Relaxed structures: Zr8C3N2

In Zr8C3N2, one C atom in 6 (site 2 of 2) was replaced by O or P. All runs used one cell of 26 atoms, in which the atoms and the lattice relaxed.

Zr8C3N2 (C2/m), relaxed in HSE12s:
{"group": "C2/m", "cell": {"a": 11.37, "b": 6.564, "c": 5.72, "beta": 109.92}, "sites": [["C", "2a", 0, 0, 0], ["C", "4h", 0, 0.2505, 0.5], ["N", "4i", 0.2497, 0.5, 0.4977], ["Zr", "4i", 0.1201, 0, 0.7407], ["Zr", "4i", 0.1237, 0.5, 0.7245], ["Zr", "8j", 0.1246, 0.2412, 0.2653]]}

Zr8C3N2 (C2/m), relaxed in HSE06:
{"group": "C2/m", "cell": {"a": 11.381, "b": 6.571, "c": 5.721, "beta": 109.92}, "sites": [["C", "2a", 0, 0, 0], ["C", "4h", 0, 0.2505, 0.5], ["N", "4i", 0.2496, 0.5, 0.4972], ["Zr", "4i", 0.12, 0, 0.7407], ["Zr", "4i", 0.1236, 0.5, 0.7245], ["Zr", "8j", 0.1246, 0.2412, 0.2653]]}

O substituting for C (site 2 of 2) in Zr8C3N2 (C2/m), 1 in 6, relaxed in r2SCAN:
26
Lattice="0 -6.5754 0 5.6938 3.2877 0.0052 1.8178 -3.2877 10.7603" pbc="T T T"
C 5.684 -3.274 0.018
Zr 0.944 -4.995 1.408
Zr 3.811 -3.326 1.39
Zr 0.921 -1.623 1.4
Zr 3.754 -0.011 1.455
N 1.883 -3.312 2.687
O 4.725 -1.692 2.694
N 1.872 -0.024 2.696
C 4.725 1.624 2.694
Zr 5.696 -0.011 3.933
Zr 2.835 -4.911 3.982
Zr 5.639 -3.326 3.998
Zr 2.811 -1.707 3.975
C 3.766 -3.274 5.37
Zr 1.819 -6.554 6.832
Zr 4.674 -4.863 6.798
Zr 1.878 -3.262 6.767
Zr 4.672 -1.666 6.785
C 2.787 -8.192 8.072
N 5.634 -6.555 8.075
C 2.787 -4.915 8.072
N 5.634 -3.267 8.074
Zr 3.755 -6.554 9.311
Zr 6.595 -4.953 9.363
Zr 3.696 -3.262 9.376
Zr 6.594 -1.575 9.35

O substituting for C (site 2 of 2) in Zr8C3N2 (C2/m), 1 in 6, relaxed in PBEsol:
26
Lattice="0 -6.5218 0 5.6462 3.2609 0.0065 1.8053 -3.2609 10.655" pbc="T T T"
C 5.637 -3.249 0.017
Zr 0.932 -4.953 1.401
Zr 3.781 -3.292 1.38
Zr 0.915 -1.606 1.389
Zr 3.724 -0.008 1.435
N 1.866 -3.28 2.656
O 4.686 -1.666 2.669
N 1.86 -0.019 2.675
C 4.686 1.611 2.669
Zr 2.811 -4.867 3.942
Zr 2.794 -1.692 3.929
Zr 5.648 -0.008 3.902
Zr 5.591 -3.292 3.958
C 3.735 -3.249 5.32
Zr 4.639 -4.828 6.732
Zr 1.863 -3.24 6.7
Zr 4.638 -1.656 6.724
Zr 1.807 -6.504 6.757
C 2.766 -8.128 7.993
N 5.588 -6.505 7.991
C 2.766 -4.88 7.993
N 5.589 -3.244 8.001
Zr 3.724 -6.504 9.229
Zr 6.54 -4.917 9.269
Zr 3.668 -3.24 9.286
Zr 6.539 -1.567 9.26

O substituting for C (site 2 of 2) in Zr8C3N2 (C2/m), 1 in 6, relaxed in HSE12s:
26
Lattice="0 -6.5408 0 5.6639 3.2704 0.0048 1.8077 -3.2704 10.707" pbc="T T T"
C 5.654 -3.256 0.018
Zr 0.936 -4.97 1.406
Zr 3.794 -3.307 1.389
Zr 0.914 -1.609 1.398
Zr 3.732 -0.01 1.461
N 1.874 -3.293 2.67
O 4.7 -1.683 2.68
N 1.862 -0.023 2.686
C 4.7 1.617 2.68
Zr 2.8 -1.7 3.95
Zr 5.668 -0.01 3.9
Zr 2.822 -4.88 3.958
Zr 5.605 -3.307 3.971
C 3.746 -3.256 5.343
Zr 1.871 -3.246 6.739
Zr 1.808 -6.52 6.809
Zr 4.647 -4.835 6.769
Zr 4.645 -1.662 6.756
C 2.772 -8.15 8.031
N 5.604 -6.521 8.031
C 2.772 -4.891 8.031
N 5.604 -3.251 8.037
Zr 3.736 -6.52 9.253
Zr 6.563 -4.932 9.311
Zr 3.673 -3.246 9.324
Zr 6.561 -1.565 9.299

O substituting for C (site 2 of 2) in Zr8C3N2 (C2/m), 1 in 6, relaxed in HSE06:
26
Lattice="0 -6.5473 0 5.6695 3.2736 0.0047 1.8092 -3.2736 10.711" pbc="T T T"
C 5.66 -3.26 0.017
Zr 0.937 -4.975 1.406
Zr 3.798 -3.311 1.389
Zr 0.915 -1.611 1.398
Zr 3.735 -0.009 1.459
N 1.875 -3.296 2.669
O 4.704 -1.682 2.681
N 1.865 -0.022 2.689
C 4.704 1.618 2.681
Zr 5.674 -0.009 3.904
Zr 2.825 -4.884 3.96
Zr 5.611 -3.311 3.973
Zr 2.802 -1.702 3.952
C 3.749 -3.26 5.346
Zr 1.873 -3.25 6.741
Zr 1.81 -6.527 6.81
Zr 4.651 -4.841 6.771
Zr 4.649 -1.664 6.759
C 2.774 -8.158 8.034
N 5.609 -6.528 8.032
C 2.774 -4.896 8.034
N 5.609 -3.255 8.042
Zr 3.739 -6.527 9.258
Zr 6.569 -4.938 9.314
Zr 3.676 -3.25 9.328
Zr 6.567 -1.567 9.303

P substituting for C (site 2 of 2) in Zr8C3N2 (C2/m), 1 in 6, relaxed in r2SCAN:
26
Lattice="0 -6.6701 0 5.767 3.3351 -0.0164 1.8004 -3.3351 10.8517" pbc="T T T"
Zr 3.821 -3.429 1.318
Zr 1.031 -5.065 1.354
Zr 0.917 -1.606 1.419
Zr 3.729 0.135 1.398
N 1.891 -6.663 2.712
C 4.775 -4.999 2.701
N 1.893 -3.328 2.706
P 4.775 -1.642 2.701
Zr 2.867 -4.941 3.999
Zr 5.822 0.135 4.004
Zr 5.73 -3.429 4.083
Zr 2.753 -1.73 4.064
C 3.775 -3.344 5.441
Zr 1.879 -3.347 6.842
Zr 1.808 -6.676 6.92
Zr 4.688 -4.954 6.866
Zr 4.689 -1.735 6.856
C 2.792 -5.016 8.135
N 5.674 -3.341 8.134
C 2.792 -1.673 8.135
N 5.678 -0.006 8.119
Zr 3.776 -6.676 9.349
Zr 6.662 -5.07 9.397
Zr 3.705 -3.347 9.428
Zr 6.663 -1.619 9.387
C 1.809 -3.344 10.828

P substituting for C (site 2 of 2) in Zr8C3N2 (C2/m), 1 in 6, relaxed in PBEsol:
26
Lattice="0 -6.6139 0 5.7155 3.3069 -0.0116 1.793 -3.3069 10.7426" pbc="T T T"
Zr 1.024 -5.021 1.341
Zr 3.79 -3.397 1.307
Zr 0.914 -1.595 1.41
Zr 3.7 0.131 1.374
N 1.876 -6.607 2.691
C 4.735 -4.956 2.677
N 1.878 -3.3 2.674
P 4.735 -1.626 2.677
Zr 2.84 -4.902 3.956
Zr 5.68 -3.397 4.047
Zr 2.73 -1.714 4.024
Zr 5.769 0.131 3.979
C 3.746 -3.317 5.388
Zr 1.799 -6.62 6.844
Zr 4.657 -4.913 6.801
Zr 1.868 -3.319 6.774
Zr 4.658 -1.718 6.789
N 5.633 -0.006 8.035
C 2.774 -4.975 8.054
N 5.63 -3.313 8.061
C 2.774 -1.658 8.054
Zr 3.748 -6.62 9.264
Zr 6.605 -5.025 9.307
Zr 3.679 -3.319 9.334
Zr 6.606 -1.606 9.296
C 1.801 -3.317 10.72

P substituting for C (site 2 of 2) in Zr8C3N2 (C2/m), 1 in 6, relaxed in HSE12s:
26
Lattice="0 -6.637 0 5.7374 3.3185 -0.0155 1.7928 -3.3185 10.8029" pbc="T T T"
Zr 3.805 -3.414 1.319
Zr 1.023 -5.046 1.354
Zr 0.91 -1.597 1.417
Zr 3.71 0.129 1.408
N 1.881 -6.632 2.704
C 4.751 -4.976 2.689
N 1.884 -3.314 2.69
P 4.751 -1.64 2.689
Zr 2.856 -4.916 3.977
Zr 2.742 -1.728 4.039
Zr 5.793 0.129 3.971
Zr 5.697 -3.414 4.059
C 3.757 -3.328 5.417
Zr 4.663 -4.922 6.842
Zr 1.875 -3.327 6.816
Zr 4.664 -1.727 6.829
Zr 1.799 -6.64 6.901
C 2.779 -4.988 8.098
N 5.645 -3.322 8.102
C 2.779 -1.662 8.098
N 5.65 -0.003 8.079
Zr 3.759 -6.64 9.296
Zr 6.633 -1.603 9.339
Zr 6.632 -5.045 9.352
Zr 3.683 -3.327 9.381
C 1.801 -3.328 10.78

P substituting for C (site 2 of 2) in Zr8C3N2 (C2/m), 1 in 6, relaxed in HSE06:
26
Lattice="0 -6.6432 0 5.7425 3.3216 -0.0157 1.7939 -3.3216 10.8046" pbc="T T T"
Zr 3.809 -3.418 1.318
Zr 1.024 -5.052 1.355
Zr 0.91 -1.599 1.417
Zr 3.713 0.131 1.406
N 1.883 -6.638 2.707
C 4.755 -4.981 2.689
N 1.885 -3.316 2.687
P 4.755 -1.64 2.689
Zr 2.858 -4.921 3.978
Zr 2.744 -1.73 4.04
Zr 5.798 0.131 3.973
Zr 5.702 -3.418 4.061
C 3.76 -3.33 5.417
Zr 4.666 -4.927 6.842
Zr 1.876 -3.331 6.816
Zr 4.667 -1.729 6.831
Zr 1.801 -6.646 6.9
C 2.781 -4.993 8.1
N 5.65 -3.325 8.106
C 2.781 -1.664 8.1
N 5.654 -0.003 8.078
Zr 3.761 -6.646 9.299
Zr 6.639 -1.605 9.341
Zr 6.637 -5.05 9.353
Zr 3.686 -3.331 9.383
C 1.802 -3.33 10.782
